InAl2As2Bi (Pm)

This crystal was built from GaAl2As2Sb (Pm; itself made from AlAs by substitution) by replacing Ga by In, then replacing Sb by Bi.

How was it computed?
r2SCAN: meta-GGA DFT (our DFT code), gave the structure
PBEsol: plane-wave DFT (our DFT code), relaxed for itself
SevenNet-0+D3(BJ): machine-learned potential, relaxed for itself

Computing times, on virtual CPUs of a shared AMD EPYC server
Method | k-points | One run
r2SCAN (our DFT code) | 3×6×2 | 76 s on 1 CPU
r2SCAN (VASP) | 3×6×2 | not given
PBEsol (our DFT code) | 3×6×2 | 38 s on 1 CPU
rSCAN (VASP) | 3×6×2 | not given
r2SCAN0 (VASP) | 2×3×1 | not given
SevenNet-0+D3(BJ) | n/a | under 1 s on 1 CPU
One run is the wall time to compute the 12-atom cell from scratch, at fixed geometry with those k-points, plus any analysis of its bands, orbitals and charges, which differs between methods.

What does the calculation predict?
Formation energy (eV/atom): r2SCAN gives −0.304, PBEsol gives −0.148, SevenNet-0+D3(BJ) gives −0.157
Volume per atom (Å³): r2SCAN gives 27.37, PBEsol gives 27.15, SevenNet-0+D3(BJ) gives 26.83
Bulk modulus (GPa): PBEsol gives 54, SevenNet-0+D3(BJ) gives 53
Shear modulus (GPa): PBEsol gives 26, SevenNet-0+D3(BJ) gives 17
Debye temperature from elasticity (K): PBEsol gives 242, SevenNet-0+D3(BJ) gives 197

It has no band gap in r2SCAN.

What is known of its stability?
At 0 K, r2SCAN finds no imaginary vibration at the zone centre, though SOGGA11 in the program VASP finds a vibration that is very soft or unstable.

Where are the atoms?
Monoclinic, Pm (No. 6), with a = 7.424 Å, b = 4.236 Å, c = 10.443 Å, β = 90.4°
Al 1a (0.341, 0, 0.6769), 1b (0.485, 1/2, 0.0081), 1a (0.640, 0, 0.3333), 1b (0.827, 1/2, 0.6376)
In 1a (0.024, 0, 0.9876), 1b (0.191, 1/2, 0.3586)
As 1b (0.173, 1/2, 0.6109), 1a (0.359, 0, 0.9168), 1b (0.507, 1/2, 0.2463), 1a (0.655, 0, 0.5706)
Bi 1a (0.986, 0, 0.2580), 1b (0.811, 1/2, 0.8953)